Computed properties of Gd2Ni2GeSi (P-6m2)

Gd2Ni2GeSi was modelled from La2Ni2GeSi (P-6m2) by replacing La by Nd, then replacing Nd by Gd.

How was it computed?
PBEsol: plane-wave DFT (VASP), gave the structure
HSE06: hybrid DFT (our DFT code), at the PBEsol geometry

Computing times, on virtual CPUs of a shared AMD EPYC server
Method | k-points | One run
PBEsol (VASP) | 10×10×5 | not given
r2SCAN+SOC (VASP) | 10×10×5 | not given
mBEEF (VASP) | 10×10×5 | not given
r2SCAN (our DFT code) | 10×10×5 | 1.7 min on 2 CPUs
HSE06 (our DFT code) | 8×8×4 | 4.4 min on 8 CPUs
HISS (our DFT code) | 8×8×4 | 5.2 min on 8 CPUs
PBEsol+DMFT (w2dynamics) | 14×14×6 | not given
One run is the wall time to compute the 6-atom cell from scratch, at fixed geometry with those k-points, plus any analysis of its bands, orbitals and charges, which differs between methods. DMFT's k-points and times are for primitive cells, which can have fewer atoms, and one run covers its bands and all the iterations of its loop.

PBEsol: Without U the 4f levels lie too near the Fermi level. HSE06: An open 4f shell can settle in one of several states, which need not be the lowest. HSE06 tends to make a metal's bands too wide and its moments too large, so a GGA is often nearer to measurement. The density of states is a broadened average over interpolated bands, and can be 20% or more from the value at the Fermi level itself. The spins were started parallel, and another order may lie lower.

What does the calculation predict?
Property | Method and value
Formation energy (eV/atom) | PBEsol gives −0.780
Spin moment per atom (μB) | PBEsol gives 2.38, HSE06 gives 2.56
Volume per atom (Å³) | PBEsol gives 18.09
Density of states at E_F (states/eV per atom) | PBEsol gives 1.11, HSE06 gives 0.46

It has no band gap in PBEsol. It has none in HSE06 or HISS either. Dynamical mean-field theory (PBEsol+DMFT in w2dynamics; U = 8.5 eV and J = 0.93 eV on Ni d; no 4f states) describes the paramagnet at 600 K. Such results depend on U and J. The paramagnet is a Fermi liquid. It has a mass enhancement of 1.2 and no large unscreened d moment.

What is known of its stability?
At 0 K, PBEsol in our DFT code finds no imaginary vibration at the zone centre.

Where are the atoms?
data_Gd2Ni2GeSi
_symmetry_space_group_name_H-M 'P-6m2'
_symmetry_Int_Tables_number 187
_cell_length_a 4.053
_cell_length_b 4.053
_cell_length_c 7.632
_cell_angle_alpha 90
_cell_angle_beta 90
_cell_angle_gamma 120
loop_
_atom_site_label
_atom_site_fract_x
_atom_site_fract_y
_atom_site_fract_z
Si1 0.6667 0.3333 0
Ni1 0.3333 0.6667 0
Ni2 0.6667 0.3333 0.5
Ge1 0.3333 0.6667 0.5
Gd1 0 0 0.2477